Tetragonal LuNiF6 from first principles

The starting structure is that of TbCdF6 (P42/m), with Cd replaced by Ni, and Tb replaced by Lu.

Method
VASP relaxed the atoms and the lattice in PBE+U, with PBE PAW potentials (F, Ni_pv, Lu_3), a 520 eV cutoff, Gaussian smearing of 0.05 eV, U = 6.2 eV on Ni d and 5×5×3 k-points along the computed cell's own vectors. r2SCAN was run once at that geometry, with no U, from the same starting spins. The spins are collinear and spin–orbit coupling is left out, so no moment has an orbital part. An atom's moment is the part within a sphere round it, so the atoms' moments needn't add up to the cell's. In a test, such moments on V to Ni lay typically 0.2 to 0.4 μB from measured ordered moments. In a test, a search of spin orders like the one below ended with antiparallel spins for three in four known antiferromagnets, and with parallel ones for seven in eight ferromagnets.

Computing times, on virtual CPUs of a shared Intel Xeon server
Method | k-points | Work | Runs | Total CPU time
PBE+U (VASP) | 5×5×3 | 1 cell of 16 atoms, relaxed | 6 | 57 min
r2SCAN (VASP) | 5×5×3 | 1 cell of 16 atoms, fixed geometry | 1 | 20 min
A total includes any relaxation, mostly from another method's geometry, and further runs for band edges, spin states, other properties or references, whose cells and meshes can differ.

A machine-learned potential finds that the relaxed structure, once disturbed, distorts and gains about 7 meV per atom or more. With the Lu_3 pseudopotential, Lu's bonds to O and F come out up to about 1% shorter than in all-electron runs with the same functional, and volumes up to 4% smaller. The PBE+U formation energy is against the pure elements, each relaxed by the same method but with no U on Ni. It includes the fitted corrections of Wang et al. (2021) that the Materials Project uses: −0.462 eV for each F and −2.541 eV for each Ni. In a test on known compounds, such values lay typically 0.05 eV per atom from measured enthalpies, and over 0.18 in one case of ten. It doesn't show whether the crystal is stable against other compounds.

Structure
The crystal is tetragonal, P42/mcm (No. 132), with a = 4.762 Å, c = 8.261 Å. These and the sites are of the conventional cell, and the computed one has 16 atoms.

Element | Site | Position | Spin moment in PBE+U (μB) | Spin moment in r2SCAN (μB)
F | 4i | 0.2867, 0.2867, 0 | 0.12 | 0.15
F | 8o | 0.2125, 0.2125, 0.3451 | 0.08 | 0.10
Ni | 2a | 0, 0, 0 | 2.36 | 2.22
Lu | 2d | 1/2, 1/2, 1/4 | 0.05 | 0.05

Results
Property | Method and value
Net spin moment of the 16-atom cell | PBE+U gives 6.00 μB, r2SCAN gives 6.00 μB
Formation energy | PBE+U gives −3.117 eV/atom
Volume | PBE+U gives 11.71 Å³ per atom

In PBE+U the state given has parallel spins, and a gap at the computed k-points. Its spins started with sizes of 3 μB on Ni. The crystal was first relaxed from a start with parallel spins, and one other pattern of signs was then tried at that geometry. The first state is the one given. The other had antiparallel spins that cancel, and lay within 1 meV per atom of Ni of it, above or below. So small a difference leaves the true order open. The relaxation kept the symmetry of the atoms and their starting spins. Any distortions of under 0.02 Å were then averaged out. The crystal started in the space group P42/m and ended in P42/mcm.